Relaxed structures: SrCoRh4P2

In SrCoRh4P2, every Sr atom was replaced by Ca, Ba or Eu. Each began in the structure of SrCoRh4P2, and the atoms and the lattice relaxed within its symmetry.

SrCoRh4P2 (Immm), relaxed in PBEsol:
{"group": "Immm", "cell": {"a": 3.795, "b": 6.75, "c": 9.255}, "sites": [["Co", "2d", 0, 0.5, 0], ["P", "4j", 0, 0.5, 0.2314], ["Rh", "8l", 0, 0.1963, 0.3492], ["Sr", "2a", 0, 0, 0]]}

CaCoRh4P2 (Immm), relaxed in r2SCAN:
{"group": "Immm", "cell": {"a": 3.796, "b": 6.711, "c": 9.189}, "sites": [["Ca", "2a", 0, 0, 0], ["Co", "2d", 0, 0.5, 0], ["P", "4j", 0, 0.5, 0.2339], ["Rh", "8l", 0, 0.199, 0.3509]]}

BaCoRh4P2 (Immm), relaxed in r2SCAN:
{"group": "Immm", "cell": {"a": 3.868, "b": 6.788, "c": 9.559}, "sites": [["Ba", "2a", 0, 0, 0], ["Co", "2d", 0, 0.5, 0], ["P", "4j", 0, 0.5, 0.2233], ["Rh", "8l", 0, 0.1957, 0.3453]]}

EuCoRh4P2 (Immm), spin-polarized, relaxed in r2SCAN:
{"group": "Immm", "cell": {"a": 3.797, "b": 6.832, "c": 9.257}, "sites": [["Co", "2d", 0, 0.5, 0], ["Eu", "2a", 0, 0, 0], ["P", "4j", 0, 0.5, 0.2359], ["Rh", "8l", 0, 0.1975, 0.3496]]}

CaCoRh4P2 (Immm), held on the lattice of SrCoRh4P2, relaxed in PBEsol:
{"group": "Immm", "cell": {"a": 3.795, "b": 6.75, "c": 9.255}, "sites": [["Ca", "2a", 0, 0, 0], ["Co", "2d", 0, 0.5, 0], ["P", "4j", 0, 0.5, 0.2335], ["Rh", "8l", 0, 0.1984, 0.3506]]}

CaCoRh4P2 (Immm), held on the lattice of SrCoRh4P2, relaxed in r2SCAN:
{"group": "Immm", "cell": {"a": 3.849, "b": 6.758, "c": 9.302}, "sites": [["Ca", "2a", 0, 0, 0], ["Co", "2d", 0, 0.5, 0], ["P", "4j", 0, 0.5, 0.2322], ["Rh", "8l", 0, 0.1989, 0.3498]]}
